Relaxed structures: YFe4Al8

Biaxial strain was applied to YFe4Al8 in the (001) plane. Positive strain is tensile. Indices refer to the conventional cell of the ordered crystal (I4/mmm). The atoms and the rest of the lattice relaxed, so that the only stress is the imposed one.

YFe4Al8 (I4/mmm), spin-polarized, relaxed in PBEsol (VASP):
{"group": "I4/mmm", "cell": {"a": 8.616, "c": 4.972}, "sites": [["Al", "8i", 0, 0.3397, 0], ["Al", "8j", 0, 0.2206, 0.5], ["Fe", "8f", 0.25, 0.25, 0.25], ["Y", "2a", 0, 0, 0]]}

YFe4Al8 (I4/mmm), -1.6% biaxial strain in the (001) plane, spin-polarized, relaxed in PBEsol (VASP):
{"group": "I4/mmm", "cell": {"a": 8.478, "c": 5.005}, "sites": [["Al", "8i", 0, 0.3392, 0], ["Al", "8j", 0, 0.2207, 0.5], ["Fe", "8f", 0.25, 0.25, 0.25], ["Y", "2a", 0, 0, 0]]}

YFe4Al8 (I4/mmm), -0.8% biaxial strain in the (001) plane, spin-polarized, relaxed in PBEsol (VASP):
{"group": "I4/mmm", "cell": {"a": 8.547, "c": 4.988}, "sites": [["Al", "8i", 0, 0.3395, 0], ["Al", "8j", 0, 0.2207, 0.5], ["Fe", "8f", 0.25, 0.25, 0.25], ["Y", "2a", 0, 0, 0]]}

YFe4Al8 (I4/mmm), +0.8% biaxial strain in the (001) plane, spin-polarized, relaxed in PBEsol (VASP):
{"group": "I4/mmm", "cell": {"a": 8.684, "c": 4.957}, "sites": [["Al", "8i", 0, 0.3399, 0], ["Al", "8j", 0, 0.2205, 0.5], ["Fe", "8f", 0.25, 0.25, 0.25], ["Y", "2a", 0, 0, 0]]}

YFe4Al8 (I4/mmm), +1.6% biaxial strain in the (001) plane, spin-polarized, relaxed in PBEsol (VASP):
{"group": "I4/mmm", "cell": {"a": 8.753, "c": 4.942}, "sites": [["Al", "8i", 0, 0.3402, 0], ["Al", "8j", 0, 0.2204, 0.5], ["Fe", "8f", 0.25, 0.25, 0.25], ["Y", "2a", 0, 0, 0]]}

YFe4Al8 (I4/mmm), +1.6% biaxial strain in the (001) plane, other dimensions held, spin-polarized, relaxed in PBEsol (VASP):
{"group": "I4/mmm", "cell": {"a": 8.753, "c": 4.972}, "sites": [["Al", "8i", 0, 0.3398, 0], ["Al", "8j", 0, 0.2208, 0.5], ["Fe", "8f", 0.25, 0.25, 0.25], ["Y", "2a", 0, 0, 0]]}
